Relaxed structures: Ni7Al

In Ni7Al, one Al atom in 4 was replaced by Zn or Cd. All runs used one cell of 32 atoms, in which the atoms and the lattice relaxed.

Ni7Al (Fm-3m), spin-polarized, relaxed in BEEF-vdW (VASP):
{"group": "Fm-3m", "cell": {"a": 7.112}, "sites": [["Al", "4b", 0, 0, 0.5], ["Ni", "4a", 0, 0, 0], ["Ni", "24d", 0, 0.25, 0.25]]}

Ni7Al (Fm-3m), spin-polarized, relaxed in r2SCAN+rVV10 (our DFT code):
{"group": "Fm-3m", "cell": {"a": 6.984}, "sites": [["Al", "4b", 0, 0, 0.5], ["Ni", "4a", 0, 0, 0], ["Ni", "24d", 0, 0.25, 0.25]]}

Zn substituting for Al in Ni7Al (Fm-3m), 1 in 4, spin-polarized, relaxed in r2SCAN (our DFT code):
{"group": "Pm-3m", "cell": {"a": 7.004}, "sites": [["Al", "3d", 0, 0, 0.5], ["Ni", "1a", 0, 0, 0], ["Ni", "3c", 0, 0.5, 0.5], ["Ni", "12i", 0, 0.25, 0.25], ["Ni", "12j", 0.2495, 0.2495, 0.5], ["Zn", "1b", 0.5, 0.5, 0.5]]}

Zn substituting for Al in Ni7Al (Fm-3m), 1 in 4, spin-polarized, relaxed in PBEsol (our DFT code):
{"group": "Pm-3m", "cell": {"a": 6.977}, "sites": [["Al", "3d", 0, 0, 0.5], ["Ni", "1a", 0, 0, 0], ["Ni", "3c", 0, 0.5, 0.5], ["Ni", "12i", 0, 0.2501, 0.2501], ["Ni", "12j", 0.2496, 0.2496, 0.5], ["Zn", "1b", 0.5, 0.5, 0.5]]}

Zn substituting for Al in Ni7Al (Fm-3m), 1 in 4, spin-polarized, relaxed in BEEF-vdW (VASP):
{"group": "Pm-3m", "cell": {"a": 7.117}, "sites": [["Al", "3d", 0, 0, 0.5], ["Ni", "1a", 0, 0, 0], ["Ni", "3c", 0, 0.5, 0.5], ["Ni", "12i", 0, 0.2499, 0.2499], ["Ni", "12j", 0.249, 0.249, 0.5], ["Zn", "1b", 0.5, 0.5, 0.5]]}

Zn substituting for Al in Ni7Al (Fm-3m), 1 in 4, spin-polarized, relaxed in r2SCAN+rVV10 (our DFT code):
{"group": "Pm-3m", "cell": {"a": 6.982}, "sites": [["Al", "3d", 0, 0, 0.5], ["Ni", "1a", 0, 0, 0], ["Ni", "3c", 0, 0.5, 0.5], ["Ni", "12i", 0, 0.2501, 0.2501], ["Ni", "12j", 0.2496, 0.2496, 0.5], ["Zn", "1b", 0.5, 0.5, 0.5]]}

Cd substituting for Al in Ni7Al (Fm-3m), 1 in 4, spin-polarized, relaxed in r2SCAN (our DFT code):
{"group": "Pm-3m", "cell": {"a": 7.046}, "sites": [["Al", "3d", 0, 0, 0.5], ["Cd", "1b", 0.5, 0.5, 0.5], ["Ni", "1a", 0, 0, 0], ["Ni", "3c", 0, 0.5, 0.5], ["Ni", "12i", 0, 0.249, 0.249], ["Ni", "12j", 0.2436, 0.2436, 0.5]]}

Cd substituting for Al in Ni7Al (Fm-3m), 1 in 4, spin-polarized, relaxed in PBEsol (our DFT code):
{"group": "Pm-3m", "cell": {"a": 7.017}, "sites": [["Al", "3d", 0, 0, 0.5], ["Cd", "1b", 0.5, 0.5, 0.5], ["Ni", "1a", 0, 0, 0], ["Ni", "3c", 0, 0.5, 0.5], ["Ni", "12i", 0, 0.2489, 0.2489], ["Ni", "12j", 0.244, 0.244, 0.5]]}

Cd substituting for Al in Ni7Al (Fm-3m), 1 in 4, spin-polarized, relaxed in BEEF-vdW (VASP):
{"group": "Pm-3m", "cell": {"a": 7.159}, "sites": [["Al", "3d", 0, 0, 0.5], ["Cd", "1b", 0.5, 0.5, 0.5], ["Ni", "1a", 0, 0, 0], ["Ni", "3c", 0, 0.5, 0.5], ["Ni", "12i", 0, 0.2487, 0.2487], ["Ni", "12j", 0.2429, 0.2429, 0.5]]}

Cd substituting for Al in Ni7Al (Fm-3m), 1 in 4, spin-polarized, relaxed in r2SCAN+rVV10 (our DFT code):
{"group": "Pm-3m", "cell": {"a": 7.023}, "sites": [["Al", "3d", 0, 0, 0.5], ["Cd", "1b", 0.5, 0.5, 0.5], ["Ni", "1a", 0, 0, 0], ["Ni", "3c", 0, 0.5, 0.5], ["Ni", "12i", 0, 0.249, 0.249], ["Ni", "12j", 0.2438, 0.2438, 0.5]]}
